Computed properties of MgVI4 (R-3m)

The starting structure is a calculated one, made by putting other elements into a structure from the Materials Project or the Crystallography Open Database and relaxing it with the learned potential PET-OMat.

How was it computed?
Structure relaxed by r2SCAN+D3(BJ) in our DFT code. Relaxed separately: the hybrid HSE06+D3(BJ) (our DFT code).

Computing times, on virtual CPUs of a shared AMD EPYC server
Method | k-points | One run
r2SCAN+D3(BJ) (our DFT code) | 7×7×7 | 1.8 min on 1 CPU
r2SCAN+D3(BJ) (VASP) | 7×7×7 | not given
r2SCAN+rVV10 (our DFT code) | 7×7×7 | 52 s on 1 CPU
SCAN+rVV10 (VASP) | 7×7×7 | not given
r2SCAN+SOC (VASP) | 7×7×7 | not given
PBE0 (our DFT code) | 4×4×4 | 1.8 min on 2 CPUs
HSE06+D3(BJ) (our DFT code) | 4×4×4 | 84 s on 2 CPUs
PBEsol+DMFT (w2dynamics) | 10×10×10 | not given
One run is the wall time to compute the 6-atom cell from scratch, at fixed geometry with those k-points, plus any analysis of its bands, orbitals and charges, which differs between methods. Semilocal runs correct the energies, forces and stresses of HSE06+D3(BJ) (our DFT code) for a coarse k-mesh, and a single run's time leaves them out. DMFT's k-points and times are for primitive cells, which can have fewer atoms, and one run covers its bands and all the iterations of its loop.

Spin-orbit coupling is left out of the properties listed below, though the crystal holds I. The formation energy's elemental references include the I2 molecule. HSE06+D3(BJ) (our DFT code): In tests on layered crystals, this functional made a layer's own lattice about 1% too small, and put the layers about 3% too close. The HSE06+D3(BJ) k-mesh is coarse, which can put its gap about 0.05 eV off. Bulk MgVI4 was computed with parallel spins. At its relaxed geometry under rVV10, the lower of two antiparallel starts ends within 15 meV per magnetic atom, so the true order is left open. A review of the runs doubts the band gap from PBE0 (our DFT code) and HSE06+D3(BJ) (our DFT code), as the k-points may have missed a band edge, or a crossing of bands.

Where are the atoms?
data_MgVI4
_symmetry_space_group_name_H-M 'R-3m'
_symmetry_Int_Tables_number 166
_cell_length_a 4.116
_cell_length_b 4.116
_cell_length_c 40.944
_cell_angle_alpha 90
_cell_angle_beta 90
_cell_angle_gamma 120
loop_
_atom_site_label
_atom_site_fract_x
_atom_site_fract_y
_atom_site_fract_z
Mg1 0 0 0
V1 0 0 0.5
I1 0 0 0.2053
I2 0 0 0.3743

What does the calculation predict?
Band gap (eV): r2SCAN+D3(BJ) gives 2.10, HSE06+D3(BJ) gives 3.48
Formation energy (eV/atom): r2SCAN+D3(BJ) gives −1.274, HSE06+D3(BJ) gives −1.453
Spin moment per atom (μB): r2SCAN+D3(BJ) gives 0.50, HSE06+D3(BJ) gives 0.50
Volume per atom (Å³): r2SCAN+D3(BJ) gives 33.37, HSE06+D3(BJ) gives 31.33

In r2SCAN+D3(BJ) the valence edge is mainly V d; the conduction edge is mainly V d. All-electron LDA (VWN) in the program FLEUR disagrees on the band gap, giving 0.82 eV. Local-orbital LDA in the program SIESTA disagrees on the band gap, giving 0.84 eV. Dynamical mean-field theory (PBEsol+DMFT in w2dynamics; U = 5.8 eV and J = 0.64 eV on V d; a static U of 3 eV on I p) describes the paramagnet at 600 K. Such results depend on U and J, and a gap is typically 0.6 eV off. The paramagnet is an insulator, whose states are 87% V d just below the gap and 80% just above. It has a gap of about 2.5 eV and unscreened d moments of up to 3.0 μB.

What is known of its stability?
At 0 K, r2SCAN+D3(BJ) finds no imaginary vibration at the zone centre.